Relaxed structures: HfZrCN

The amount of P in HfZrCN was varied, by putting it in place of one C atom (site 1 of 3) in cells of 48 and 24 atoms. In each cell the atoms and the lattice relaxed.

HfZrCN (P3m1), relaxed in r2SCAN:
{"group": "P3m1", "cell": {"a": 3.269, "c": 16.007}, "sites": [["C", "1a", 0, 0, 0.0069], ["C", "1a", 0, 0, 0.5006], ["C", "1c", "2/3", "1/3", 0.831], ["Hf", "1a", 0, 0, 0.2514], ["Hf", "1c", "2/3", "1/3", 0.0829], ["Hf", "1c", "2/3", "1/3", 0.5799], ["N", "1b", "1/3", "2/3", 0.1716], ["N", "1b", "1/3", "2/3", 0.6632], ["N", "1c", "2/3", "1/3", 0.3268], ["Zr", "1a", 0, 0, 0.7511], ["Zr", "1b", "1/3", "2/3", 0.4164], ["Zr", "1b", "1/3", "2/3", 0.9182]]}

HfZrCN (P3m1), relaxed in PBEsol:
{"group": "P3m1", "cell": {"a": 3.246, "c": 15.882}, "sites": [["C", "1a", 0, 0, 0.006], ["C", "1a", 0, 0, 0.5003], ["C", "1c", "2/3", "1/3", 0.8313], ["Hf", "1a", 0, 0, 0.2512], ["Hf", "1c", "2/3", "1/3", 0.0837], ["Hf", "1c", "2/3", "1/3", 0.5803], ["N", "1b", "1/3", "2/3", 0.1709], ["N", "1b", "1/3", "2/3", 0.6636], ["N", "1c", "2/3", "1/3", 0.3279], ["Zr", "1a", 0, 0, 0.7505], ["Zr", "1b", "1/3", "2/3", 0.416], ["Zr", "1b", "1/3", "2/3", 0.9182]]}

HfZrCN (P3m1), relaxed in HISS+SOC:
{"group": "P3m1", "cell": {"a": 3.254, "c": 15.928}, "sites": [["C", "1a", 0, 0, 0.0063], ["C", "1a", 0, 0, 0.5005], ["C", "1c", "2/3", "1/3", 0.8307], ["Hf", "1a", 0, 0, 0.2519], ["Hf", "1c", "2/3", "1/3", 0.0825], ["Hf", "1c", "2/3", "1/3", 0.5796], ["N", "1b", "1/3", "2/3", 0.1717], ["N", "1b", "1/3", "2/3", 0.6638], ["N", "1c", "2/3", "1/3", 0.3271], ["Zr", "1a", 0, 0, 0.7514], ["Zr", "1b", "1/3", "2/3", 0.4166], ["Zr", "1b", "1/3", "2/3", 0.918]]}

HfZrCN (P3m1), relaxed in HSE06:
{"group": "P3m1", "cell": {"a": 3.261, "c": 15.958}, "sites": [["C", "1a", 0, 0, 0.006], ["C", "1a", 0, 0, 0.5004], ["C", "1c", "2/3", "1/3", 0.8309], ["Hf", "1a", 0, 0, 0.252], ["Hf", "1c", "2/3", "1/3", 0.0828], ["Hf", "1c", "2/3", "1/3", 0.5797], ["N", "1b", "1/3", "2/3", 0.1714], ["N", "1b", "1/3", "2/3", 0.6639], ["N", "1c", "2/3", "1/3", 0.3274], ["Zr", "1a", 0, 0, 0.7512], ["Zr", "1b", "1/3", "2/3", 0.4163], ["Zr", "1b", "1/3", "2/3", 0.918]]}

P substituting for C (site 1 of 3) in HfZrCN (P3m1), 8.33% P, relaxed in r2SCAN:
{"group": "P3m1", "cell": {"a": 6.575, "c": 16.093}, "sites": [["C", "1a", 0, 0, 0.5003], ["C", "1b", "1/3", "2/3", 0.8267], ["C", "3d", 0, 0.5, 0.5004], ["C", "3d", 0.3342, 0.1671, 0.8291], ["C", "3d", 0.5002, 0.0004, 0.0073], ["Hf", "1a", 0, 0, 0.2527], ["Hf", "1b", "1/3", "2/3", 0.083], ["Hf", "1b", "1/3", "2/3", 0.5793], ["Hf", "3d", 0.0016, 0.5008, 0.2534], ["Hf", "3d", 0.3332, 0.1666, 0.5795], ["Hf", "3d", 0.3524, 0.1762, 0.089], ["N", "1b", "1/3", "2/3", 0.3291], ["N", "1c", "2/3", "1/3", 0.1749], ["N", "1c", "2/3", "1/3", 0.6617], ["N", "3d", 0.1664, 0.3327, 0.6619], ["N", "3d", 0.1678, 0.3356, 0.1741], ["N", "3d", 0.3314, 0.1657, 0.3284], ["P", "1a", 0, 0, 0.0043], ["Zr", "1a", 0, 0, 0.7494], ["Zr", "1c", "2/3", "1/3", 0.4174], ["Zr", "1c", "2/3", "1/3", 0.9174], ["Zr", "3d", 0.1665, 0.3329, 0.4172], ["Zr", "3d", 0.1735, 0.347, 0.9128], ["Zr", "3d", 0.5011, 0.0023, 0.7483]]}

P substituting for C (site 1 of 3) in HfZrCN (P3m1), 8.33% P, relaxed in PBEsol:
{"group": "P3m1", "cell": {"a": 6.529, "c": 15.968}, "sites": [["C", "1a", 0, 0, 0.5001], ["C", "1b", "1/3", "2/3", 0.8268], ["C", "3d", 0.0001, 0.5, 0.5002], ["C", "3d", 0.3341, 0.1671, 0.8295], ["C", "3d", 0.5002, 0.0005, 0.0063], ["Hf", "1a", 0, 0, 0.2526], ["Hf", "1b", "1/3", "2/3", 0.0839], ["Hf", "1b", "1/3", "2/3", 0.5797], ["Hf", "3d", 0.0014, 0.5007, 0.2533], ["Hf", "3d", 0.3332, 0.1666, 0.5798], ["Hf", "3d", 0.3515, 0.1757, 0.0898], ["N", "1b", "1/3", "2/3", 0.33], ["N", "1c", "2/3", "1/3", 0.1747], ["N", "1c", "2/3", "1/3", 0.662], ["N", "3d", 0.1664, 0.3328, 0.6622], ["N", "3d", 0.1678, 0.3356, 0.1733], ["N", "3d", 0.3316, 0.1658, 0.3295], ["P", "1a", 0, 0, 0.0037], ["Zr", "1a", 0, 0, 0.7488], ["Zr", "1c", "2/3", "1/3", 0.4169], ["Zr", "1c", "2/3", "1/3", 0.9177], ["Zr", "3d", 0.1664, 0.3328, 0.4168], ["Zr", "3d", 0.1736, 0.3472, 0.9126], ["Zr", "3d", 0.5011, 0.0023, 0.7476]]}

P substituting for C (site 1 of 3) in HfZrCN (P3m1), 8.33% P, relaxed in HSE06:
{"group": "P3m1", "cell": {"a": 6.557, "c": 16.047}, "sites": [["C", "1a", 0, 0, 0.4999], ["C", "1b", "1/3", "2/3", 0.8267], ["C", "3d", 0, 0.5, 0.5001], ["C", "3d", 0.3342, 0.1671, 0.8291], ["C", "3d", 0.5002, 0.0004, 0.0063], ["Hf", "1a", 0, 0, 0.2529], ["Hf", "1b", "1/3", "2/3", 0.0827], ["Hf", "1b", "1/3", "2/3", 0.5795], ["Hf", "3d", 0.0014, 0.5007, 0.2535], ["Hf", "3d", 0.3332, 0.1666, 0.5797], ["Hf", "3d", 0.352, 0.176, 0.0887], ["N", "1b", "1/3", "2/3", 0.3299], ["N", "1c", "2/3", "1/3", 0.1747], ["N", "1c", "2/3", "1/3", 0.6622], ["N", "3d", 0.1663, 0.3327, 0.6625], ["N", "3d", 0.1677, 0.3354, 0.1739], ["N", "3d", 0.3312, 0.1656, 0.3291], ["P", "1a", 0, 0, 0.0034], ["Zr", "1a", 0, 0, 0.7496], ["Zr", "1c", "2/3", "1/3", 0.4176], ["Zr", "1c", "2/3", "1/3", 0.9171], ["Zr", "3d", 0.1665, 0.333, 0.4173], ["Zr", "3d", 0.1736, 0.3473, 0.9125], ["Zr", "3d", 0.5012, 0.0023, 0.7485]]}

P substituting for C (site 1 of 3) in HfZrCN (P3m1), 16.7% P, relaxed in r2SCAN:
24
Lattice="3.2884 0 0 -1.6442 2.8478 0 0 0 32.648" pbc="T T T"
P 0 0 0.098
Hf 1.644 0.949 1.815
N 0 1.899 3.093
Hf 0 0 4.341
N 1.644 0.949 5.601
Zr 0 1.899 7.018
C 0 0 8.347
Hf 1.644 0.949 9.622
N 0 1.899 10.954
Zr 0 0 12.354
C 1.644 0.949 13.624
Zr 0 1.899 15.023
C 0 0 16.435
Hf 1.644 0.949 17.643
N 0 1.899 19.067
Hf 0 0 20.335
N 1.644 0.949 21.536
Zr 0 1.899 22.962
C 0 0 24.306
Hf 1.644 0.949 25.581
N 0 1.899 26.889
Zr 0 0 28.294
C 1.644 0.949 29.617
Zr 0 1.899 30.899

P substituting for C (site 1 of 3) in HfZrCN (P3m1), 16.7% P, relaxed in PBEsol:
24
Lattice="3.264 0 0 -1.632 2.8267 0 0 0 32.4187" pbc="T T T"
P 0 0 0.087
Hf 1.632 0.942 1.819
N 0 1.884 3.07
Hf 0 0 4.324
N 1.632 0.942 5.584
Zr 0 1.884 6.968
C 0 0 8.293
Hf 1.632 0.942 9.565
N 0 1.884 10.887
Zr 0 0 12.262
C 1.632 0.942 13.535
Zr 0 1.884 14.92
C 0 0 16.305
Hf 1.632 0.942 17.53
N 0 1.884 18.92
Hf 0 0 20.184
N 1.632 0.942 21.398
Zr 0 1.884 22.79
C 0 0 24.126
Hf 1.632 0.942 25.401
N 0 1.884 26.699
Zr 0 0 28.076
C 1.632 0.942 29.401
Zr 0 1.884 30.67

P substituting for C (site 1 of 3) in HfZrCN (P3m1), 16.7% P, relaxed in HISS+SOC:
24
Lattice="3.2717 0 0 -1.6358 2.8333 0 0 0 32.4946" pbc="T T T"
P 0 0 0.085
Hf 1.636 0.944 1.785
N 0 1.889 3.071
Hf 0 0 4.322
N 1.636 0.944 5.575
Zr 0 1.889 6.99
C 0 0 8.304
Hf 1.636 0.944 9.575
N 0 1.889 10.912
Zr 0 0 12.302
C 1.636 0.944 13.556
Zr 0 1.889 14.952
C 0 0 16.35
Hf 1.636 0.944 17.553
N 0 1.889 18.983
Hf 0 0 20.245
N 1.636 0.944 21.443
Zr 0 1.889 22.861
C 0 0 24.192
Hf 1.636 0.944 25.463
N 0 1.889 26.772
Zr 0 0 28.168
C 1.636 0.944 29.478
Zr 0 1.889 30.75

P substituting for C (site 1 of 3) in HfZrCN (P3m1), 16.7% P, relaxed in HSE06:
24
Lattice="3.2785 0 0 -1.6393 2.8393 0 0 0 32.5693" pbc="T T T"
P 0 0 0.081
Hf 1.639 0.946 1.797
N 0 1.893 3.079
Hf 0 0 4.339
N 1.639 0.946 5.597
Zr 0 1.893 7.007
C 0 0 8.326
Hf 1.639 0.946 9.603
N 0 1.893 10.941
Zr 0 0 12.332
C 1.639 0.946 13.591
Zr 0 1.893 14.987
C 0 0 16.383
Hf 1.639 0.946 17.597
N 0 1.893 19.021
Hf 0 0 20.291
N 1.639 0.946 21.496
Zr 0 1.893 22.908
C 0 0 24.244
Hf 1.639 0.946 25.52
N 0 1.893 26.831
Zr 0 0 28.224
C 1.639 0.946 29.541
Zr 0 1.893 30.812
